BaSrSn2H12 (R-3m)

This crystal was derived from BaSnF6 (R-3m) by replacing 50% of the Ba by Sr in an ordered pattern, then replacing F by H.

How was it computed?
PBEsol: plane-wave DFT (GPAW), gave the structure
HSE06: hybrid DFT (VASP), at the PBEsol geometry
SevenNet-0: machine-learned potential, relaxed for itself

Computing times, on virtual CPUs of a shared Intel Xeon server
Method | k-points | One run
PBEsol (GPAW) | 4×4×4 | 1.8 min on 2 CPUs
r2SCAN (VASP) | 4×4×4 | not given
PBEsol0 (VASP) | 3×3×3 | not given
HSE06 (VASP) | 3×3×3 | not given
SevenNet-0 | n/a | under 1 s on 1 CPU
One run is the wall time to compute the 16-atom cell from scratch, at fixed geometry with those k-points, plus any analysis of its bands, orbitals and charges, which differs between methods.

Where are the atoms?
The crystal is trigonal (R-3m). Its primitive cell in extended XYZ format, in Å:
16
Lattice="3.5007 -2.0211 4.4799 -3.5007 -2.0211 4.4799 0 -4.0423 -4.4799" pbc="T T T"
H 1.282 -4.783 -0.079
H -2.251 -2.743 2.399
H 2.251 -5.342 2.081
H -1.282 -3.302 4.559
H 0 -2.561 -0.079
H 0 -6.642 2.399
H 0 -1.443 2.081
H 0 -5.523 4.559
H -1.282 -4.783 -0.079
H 2.251 -2.743 2.399
H -2.251 -5.342 2.081
H 1.282 -3.302 4.559
Sn 0 -4.042 -1.21
Sn 0 -4.042 5.69
Sr 0 0 0
Ba 0 -4.042 2.24

What does the calculation predict?
Band gap (eV): PBEsol gives 0.85, HSE06 gives 1.97
Formation energy (eV/atom): PBEsol gives −0.062, SevenNet-0 gives −0.103
Volume per atom (Å³): PBEsol gives 11.89, SevenNet-0 gives 12.82
Bulk modulus (GPa): SevenNet-0 gives 33
Harmonic-mean electron mass (m_e): PBEsol gives 0.256
Harmonic-mean hole mass (m_e): PBEsol gives 0.94

In PBEsol the gap is indirect; the valence edge is mainly H s; the conduction edge is mainly Sn s.

What is known of its stability?
At 0 K, SevenNet-0 finds no imaginary vibration at the zone centre.